Magnetic moments of Ba2CrP2O9 (P21/m)

The starting structure is that of Ba2CuP2O9 (P21/m), with Cu replaced by Cr.

VASP relaxed the atoms and the lattice in PBE+U, with PBE PAW potentials (O, P, Cr_pv, Ba_sv_GW), a 520 eV cutoff, Gaussian smearing of 0.05 eV, U = 3.7 eV on Cr d and 3×4×3 k-points along the computed cell's own vectors. r2SCAN was run once at that geometry, with no U, from the same starting spins. Its potential for Cr has the 3p shell in the core. The spins are collinear and spin–orbit coupling is left out, so no moment has an orbital part. An atom's moment is the part within a sphere round it, so the atoms' moments needn't add up to the cell's. In a test, such moments on V to Ni lay typically 0.2 to 0.4 μB from measured ordered moments. In a test, a search of spin orders like the one below ended with antiparallel spins for three in four known antiferromagnets, and with parallel ones for seven in eight ferromagnets.

Computing times, on virtual CPUs of a shared Intel Xeon server
Method | k-points | Work | Runs | Total CPU time
PBE+U (VASP) | 3×4×3 | 1 cell of 28 atoms, relaxed | 4 | 3.3 h
r2SCAN (VASP) | 3×4×3 | 1 cell of 28 atoms, fixed geometry | 1 | 1.7 h
A total includes any relaxation, mostly from another method's geometry, and further runs for band edges, spin states, other properties or references, whose cells and meshes can differ.

The PBE+U formation energy is against the pure elements, each relaxed by the same method but with no U on Cr. It includes the fitted corrections of Wang et al. (2021) that the Materials Project uses: −0.687 eV for each O and −1.999 eV for each Cr. In a test on known compounds, such values lay typically 0.05 eV per atom from measured enthalpies, and over 0.18 in one case of ten. It doesn't show whether the crystal is stable against other compounds.

The crystal is monoclinic, P21/m (No. 11), with a = 8.468 Å, b = 5.760 Å, c = 9.321 Å, β = 116.5°. These and the sites are of the conventional cell, and the computed one has 28 atoms.

Element | Site | Position | Spin moment in PBE+U (μB) | Spin moment in r2SCAN (μB)
O | 4f | 0.4585, 0.0260, 0.6939 | −0.04 | −0.02
O | 2e | 0.3199, 3/4, 0.0634 | −0.01 | 0.00
O | 2e | 0.3512, 1/4, 0.8670 | −0.01 | −0.01
O | 4f | 0.0424, 0.5315, 0.1955 | 0.00 | −0.01
O | 2e | 0.3127, 3/4, 0.4054 | 0.00 | 0.02
O | 2e | 0.0212, 3/4, 0.4230 | 0.00 | 0.00
O | 2e | 0.3539, 1/4, 0.4101 | −0.14 | −0.19
P | 2e | 0.5105, 3/4, 0.1959 | 0.00 | 0.00
P | 2e | 0.0976, 3/4, 0.3028 | 0.00 | 0.00
Cr | 2d | 1/2, 0, 1/2 | 2.24 | 2.22
Ba | 2e | 0.2184, 1/4, 0.0846 | 0.00 | 0.00
Ba | 2e | 0.8250, 1/4, 0.2710 | 0.00 | 0.00

Net spin moment of the 28-atom cell: PBE+U gives 4.00 μB, r2SCAN gives 4.00 μB
Formation energy: PBE+U gives −2.978 eV/atom
Volume: PBE+U gives 14.53 Å³ per atom

In PBE+U the state given has parallel spins, and a gap at the computed k-points. Its spins started with sizes of 4 μB on Cr. The crystal was first relaxed from a start with parallel spins, and one other pattern of signs was then tried at that geometry. The first state is the one given. The other had antiparallel spins that cancel, and lay 46 meV per atom of Cr above it. An order that wasn't tried may lie lower. The relaxation kept the symmetry of the atoms and their starting spins. Any distortions of under 0.02 Å were then averaged out.